Relaxed structures: Pb2SnZnS4

In Pb2SnZnS4, every S atom was replaced by Se or Te. Each began in the structure of Pb2SnZnS4, and the atoms and the lattice relaxed within its symmetry.

Pb2SnZnS4 (Pm), relaxed in r2SCAN (our DFT code):
{"group": "Pm", "cell": {"a": 7.034, "b": 3.825, "c": 8.803, "beta": 107.74}, "sites": [["Pb", "1a", 0.352, 0, 0.2001], ["Pb", "1b", 0.0289, 0.5, 0.6683], ["S", "1a", 0.1699, 0, 0.5173], ["S", "1a", 0.8777, 0, 0.0617], ["S", "1b", 0.3598, 0.5, 0.972], ["S", "1b", 0.6846, 0.5, 0.375], ["Sn", "1b", 0.6733, 0.5, 0.883], ["Zn", "1a", 0.8536, 0, 0.3225]]}

Pb2SnZnS4 (Pm), relaxed in optB88-vdW (VASP):
{"group": "Pm", "cell": {"a": 7.043, "b": 3.842, "c": 8.608, "beta": 107.25}, "sites": [["Pb", "1a", 0.3503, 0, 0.2102], ["Pb", "1b", 0.034, 0.5, 0.6779], ["S", "1a", 0.1746, 0, 0.5168], ["S", "1a", 0.8808, 0, 0.0519], ["S", "1b", 0.3603, 0.5, 0.9736], ["S", "1b", 0.6817, 0.5, 0.3808], ["Sn", "1b", 0.6669, 0.5, 0.8691], ["Zn", "1a", 0.8514, 0, 0.3197]]}

Pb2SnZnS4 (Pm), relaxed in MS2 (VASP):
{"group": "Pm", "cell": {"a": 6.92, "b": 3.812, "c": 8.689, "beta": 106.99}, "sites": [["Pb", "1a", 0.3504, 0, 0.2024], ["Pb", "1b", 0.0288, 0.5, 0.6695], ["S", "1a", 0.1748, 0, 0.5147], ["S", "1a", 0.8791, 0, 0.0607], ["S", "1b", 0.3579, 0.5, 0.9698], ["S", "1b", 0.68, 0.5, 0.378], ["Sn", "1b", 0.6756, 0.5, 0.879], ["Zn", "1a", 0.8534, 0, 0.326]]}

Pb2SnZnSe4 (Pm), relaxed in r2SCAN (our DFT code):
{"group": "Pm", "cell": {"a": 7.206, "b": 3.998, "c": 9.106, "beta": 106.5}, "sites": [["Pb", "1a", 0.3495, 0, 0.1946], ["Pb", "1b", 0.0288, 0.5, 0.6657], ["Se", "1a", 0.1763, 0, 0.5141], ["Se", "1a", 0.8849, 0, 0.065], ["Se", "1b", 0.3559, 0.5, 0.9658], ["Se", "1b", 0.6724, 0.5, 0.3836], ["Sn", "1b", 0.6844, 0.5, 0.8826], ["Zn", "1a", 0.8478, 0, 0.3287]]}

Pb2SnZnSe4 (Pm), relaxed in optB88-vdW (VASP):
{"group": "Pm", "cell": {"a": 7.248, "b": 4.018, "c": 8.894, "beta": 106.04}, "sites": [["Pb", "1a", 0.3491, 0, 0.2052], ["Pb", "1b", 0.0337, 0.5, 0.6761], ["Se", "1a", 0.1797, 0, 0.5144], ["Se", "1a", 0.8873, 0, 0.0535], ["Se", "1b", 0.3576, 0.5, 0.9682], ["Se", "1b", 0.6696, 0.5, 0.3902], ["Sn", "1b", 0.6773, 0.5, 0.867], ["Zn", "1a", 0.8457, 0, 0.3252]]}

Pb2SnZnTe4 (Pm), relaxed in r2SCAN (our DFT code):
{"group": "Pm", "cell": {"a": 6.696, "b": 4.318, "c": 11.164, "beta": 106.96}, "sites": [["Pb", "1a", 0.2507, 0, 0.8727], ["Pb", "1b", 0.3455, 0.5, 0.3636], ["Sn", "1b", 0.823, 0.5, 0.0694], ["Te", "1a", 0.6658, 0, 0.4579], ["Te", "1a", 0.7789, 0, 0.8821], ["Te", "1b", 0.253, 0.5, 0.6369], ["Te", "1b", 0.3927, 0.5, 0.0783], ["Zn", "1a", 0.4904, 0, 0.6392]]}

Pb2SnZnTe4 (Pm), relaxed in optB88-vdW (VASP):
{"group": "Pm", "cell": {"a": 6.607, "b": 4.322, "c": 11.065, "beta": 106.41}, "sites": [["Pb", "1a", 0.3829, 0, 0.1298], ["Pb", "1b", 0.9823, 0.5, 0.6401], ["Sn", "1b", 0.7618, 0.5, 0.9223], ["Te", "1a", 0.2165, 0, 0.5399], ["Te", "1a", 0.8937, 0, 0.1152], ["Te", "1b", 0.3131, 0.5, 0.9189], ["Te", "1b", 0.6016, 0.5, 0.3689], ["Zn", "1a", 0.8482, 0, 0.3649]]}

Pb2SnZnTe4 (Pm), relaxed in MS2 (VASP):
{"group": "Pm", "cell": {"a": 6.482, "b": 4.281, "c": 10.914, "beta": 106.19}, "sites": [["Pb", "1a", 0.3936, 0, 0.1245], ["Pb", "1b", 0.9715, 0.5, 0.6398], ["Sn", "1b", 0.7799, 0.5, 0.9293], ["Te", "1a", 0.204, 0, 0.5398], ["Te", "1a", 0.9017, 0, 0.1211], ["Te", "1b", 0.3186, 0.5, 0.9146], ["Te", "1b", 0.5945, 0.5, 0.3647], ["Zn", "1a", 0.8362, 0, 0.3661]]}

Pb2SnZnSe4 (Pm), held on the lattice of Pb2SnZnS4, relaxed in r2SCAN (our DFT code):
{"group": "Pm", "cell": {"a": 7.031, "b": 3.825, "c": 8.806, "beta": 107.73}, "sites": [["Pb", "1a", 0.3454, 0, 0.21], ["Pb", "1b", 0.0292, 0.5, 0.6813], ["Se", "1a", 0.1913, 0, 0.5255], ["Se", "1a", 0.8826, 0, 0.0485], ["Se", "1b", 0.3583, 0.5, 0.9716], ["Se", "1b", 0.6741, 0.5, 0.3859], ["Sn", "1b", 0.6627, 0.5, 0.8559], ["Zn", "1a", 0.8565, 0, 0.3212]]}

Pb2SnZnSe4 (Pm), held on the lattice of Pb2SnZnS4, relaxed in optB88-vdW (VASP):
{"group": "Pm", "cell": {"a": 7.043, "b": 3.842, "c": 8.608, "beta": 107.25}, "sites": [["Pb", "1a", 0.3438, 0, 0.2205], ["Pb", "1b", 0.031, 0.5, 0.6928], ["Se", "1a", 0.196, 0, 0.53], ["Se", "1a", 0.8844, 0, 0.0344], ["Se", "1b", 0.3631, 0.5, 0.9777], ["Se", "1b", 0.6748, 0.5, 0.3917], ["Sn", "1b", 0.6505, 0.5, 0.837], ["Zn", "1a", 0.8564, 0, 0.3159]]}
